Relaxed structures: In3GaPAs3

One point defect at a time was put into In3GaPAs3: In-on-Ga antisite; Ga-on-As antisite (next to 2 Ga and 2 In). The perfect cell has 32 atoms. Its lattice was held, and the atoms relaxed.

In3GaPAs3 (Pmm2), relaxed in PBEsol (Quantum ESPRESSO):
{"group": "Pmm2", "cell": {"a": 4.186, "b": 8.396, "c": 5.933}, "sites": [["As", "1a", 0, 0, 0.2771], ["As", "2h", 0.5, 0.2416, 0.7397], ["Ga", "1c", 0.5, 0, 0.506], ["In", "1d", 0.5, 0.5, 0.4868], ["In", "2g", 0, 0.2477, 0.0047], ["P", "1b", 0, 0.5, 0.2413]]}

A neutral In-on-Ga antisite in In3GaPAs3 (Pmm2), 32-atom cell, relaxed in PBEsol (Quantum ESPRESSO):
{"group": "Fmm2", "cell": {"a": 16.745, "b": 16.792, "c": 11.866}, "sites": [["As", "8c", 0, 0.1198, 0.7543], ["As", "8c", 0, 0.1276, 0.249], ["As", "8d", 0.1236, 0, 0.9867], ["As", "8d", 0.1321, 0, 0.4928], ["As", "16e", 0.2492, 0.1209, 0.2563], ["Ga", "4a", 0, 0, 0.8715], ["Ga", "8d", 0.2475, 0, 0.8725], ["In", "4a", 0, 0, 0.373], ["In", "8b", 0.25, 0.25, 0.3813], ["In", "8c", 0, 0.2477, 0.8816], ["In", "16e", 0.126, 0.1248, 0.1208], ["In", "16e", 0.1262, 0.125, 0.6245], ["P", "16e", 0.1253, 0.2494, 0.5032]]}
